Relaxed structures: MgCd2Hg2Te5

In MgCd2Hg2Te5, every Te atom was replaced by S or Se. Each began in the structure of MgCd2Hg2Te5, and the atoms and the lattice relaxed within its symmetry.

MgCd2Hg2Te5 (R3m), relaxed in HSE06 (VASP):
{"group": "R3m", "cell": {"a": 4.632, "c": 56.537}, "sites": [["Cd", "3a", 0, 0, 0.4006], ["Cd", "3a", 0, 0, 0.5999], ["Hg", "3a", 0, 0, 0.0002], ["Hg", "3a", 0, 0, 0.1993], ["Mg", "3a", 0, 0, 0.8004], ["Te", "3a", 0, 0, 0.1489], ["Te", "3a", 0, 0, 0.3503], ["Te", "3a", 0, 0, 0.5495], ["Te", "3a", 0, 0, 0.7509], ["Te", "3a", 0, 0, 0.9499]]}

MgCd2Hg2Te5 (R3m), relaxed in PBEsol (VASP):
{"group": "R3m", "cell": {"a": 4.599, "c": 56.021}, "sites": [["Cd", "3a", 0, 0, 0.4], ["Cd", "3a", 0, 0, 0.5995], ["Hg", "3a", 0, 0, 0.8005], ["Hg", "3a", 0, 0, 0.9998], ["Mg", "3a", 0, 0, 0.1996], ["Te", "3a", 0, 0, 0.0502], ["Te", "3a", 0, 0, 0.2495], ["Te", "3a", 0, 0, 0.4503], ["Te", "3a", 0, 0, 0.6497], ["Te", "3a", 0, 0, 0.851]]}

MgCd2Hg2S5 (R3m), relaxed in PBEsol (VASP):
{"group": "R3m", "cell": {"a": 4.122, "c": 50.186}, "sites": [["Cd", "3a", 0, 0, 0.4016], ["Cd", "3a", 0, 0, 0.5998], ["Hg", "3a", 0, 0, 0.0004], ["Hg", "3a", 0, 0, 0.1981], ["Mg", "3a", 0, 0, 0.8005], ["S", "3a", 0, 0, 0.1474], ["S", "3a", 0, 0, 0.3513], ["S", "3a", 0, 0, 0.5493], ["S", "3a", 0, 0, 0.7518], ["S", "3a", 0, 0, 0.9497]]}

MgCd2Hg2Se5 (R3m), relaxed in PBEsol (VASP):
{"group": "R3m", "cell": {"a": 4.311, "c": 52.441}, "sites": [["Cd", "3a", 0, 0, 0.4002], ["Cd", "3a", 0, 0, 0.5986], ["Hg", "3a", 0, 0, 0.8015], ["Hg", "3a", 0, 0, 0.9996], ["Mg", "3a", 0, 0, 0.1994], ["Se", "3a", 0, 0, 0.0503], ["Se", "3a", 0, 0, 0.2486], ["Se", "3a", 0, 0, 0.4506], ["Se", "3a", 0, 0, 0.6489], ["Se", "3a", 0, 0, 0.8523]]}
